Magnetic moments of Na6Cr7O14 (R-3)

The starting structure is that of Na6Ni7O14 (R-3), with Ni replaced by Cr.

VASP relaxed the atoms and the lattice in PBE+U, with PBE PAW potentials (O, Na_pv, Cr_pv), a 520 eV cutoff, Gaussian smearing of 0.05 eV, U = 3.7 eV on Cr d and 4×4×4 k-points along the computed cell's own vectors. r2SCAN was run once at that geometry, with no U, from the same starting spins. Its potential for Cr has the 3p shell in the core. The spins are collinear and spin–orbit coupling is left out, so no moment has an orbital part. An atom's moment is the part within a sphere round it, so the atoms' moments needn't add up to the cell's. In a test, such moments on V to Ni lay typically 0.2 to 0.4 μB from measured ordered moments. In a test, a search of spin orders like the one below ended with antiparallel spins for three in four known antiferromagnets, and with parallel ones for seven in eight ferromagnets.

Computing times, on virtual CPUs of a shared server
Method | k-points | Work | Runs | Total CPU time
PBE+U (VASP) | 4×4×4 | 1 cell of 27 atoms, relaxed | 5 | 5.9 h
r2SCAN (VASP) | 4×4×4 | 1 cell of 27 atoms, fixed geometry | 1 | 72 min
A total includes any relaxation, mostly from another method's geometry, and further runs for band edges, spin states, other properties or references, whose cells and meshes can differ.

In a metal, r2SCAN tends to overstate moments. The PBE+U formation energy is against the pure elements, each relaxed by the same method but with no U on Cr. It includes the fitted corrections of Wang et al. (2021) that the Materials Project uses: −0.687 eV for each O and −1.999 eV for each Cr. In a test on known compounds, such values lay typically 0.05 eV per atom from measured enthalpies, and over 0.18 in one case of ten. It doesn't show whether the crystal is stable against other compounds.

The crystal is trigonal, R-3 (No. 148, hexagonal axes), with a = 7.993 Å, c = 16.226 Å. These and the sites are of the conventional cell, and the computed one has 27 atoms.

Element | Site | Position | Spin moment in PBE+U (μB) | Spin moment in r2SCAN (μB)
O | 18f | 0.2412, 0.0485, 0.1041 | −0.08 | −0.03
O | 18f | 0.1434, 0.4286, 0.2322 | −0.05 | −0.01
O | 6c | 0, 0, 0.2318 | −0.05 | −0.01
Na | 18f | 0.2510, 0.0572, 0.3333 | 0.00 | 0.00
Cr | 18f | 0.1891, 0.2369, 0.1655 | 2.90 | 2.81
Cr | 3b | 0, 0, 1/2 | 2.95 | 2.88

Property | Method and value
Net spin moment of the 27-atom cell | PBE+U gives 20.00 μB, r2SCAN gives 20.00 μB
Formation energy | PBE+U gives −2.236 eV/atom
Volume | PBE+U gives 11.08 Å³ per atom

In PBE+U the state given has parallel spins, and no gap or one of under 0.1 eV. Its spins started with sizes of 4 μB on Cr. The crystal was first relaxed from a start with parallel spins, and two other patterns of signs were then tried at that geometry. The first state is the one given. The nearest other had antiparallel spins that don't cancel, with a net moment of 2.38 μB for this cell, and lay 26 meV per atom of Cr above it. An order that wasn't tried may lie lower. The relaxation kept the symmetry of the atoms and their starting spins. Any distortions of under 0.02 Å were then averaged out.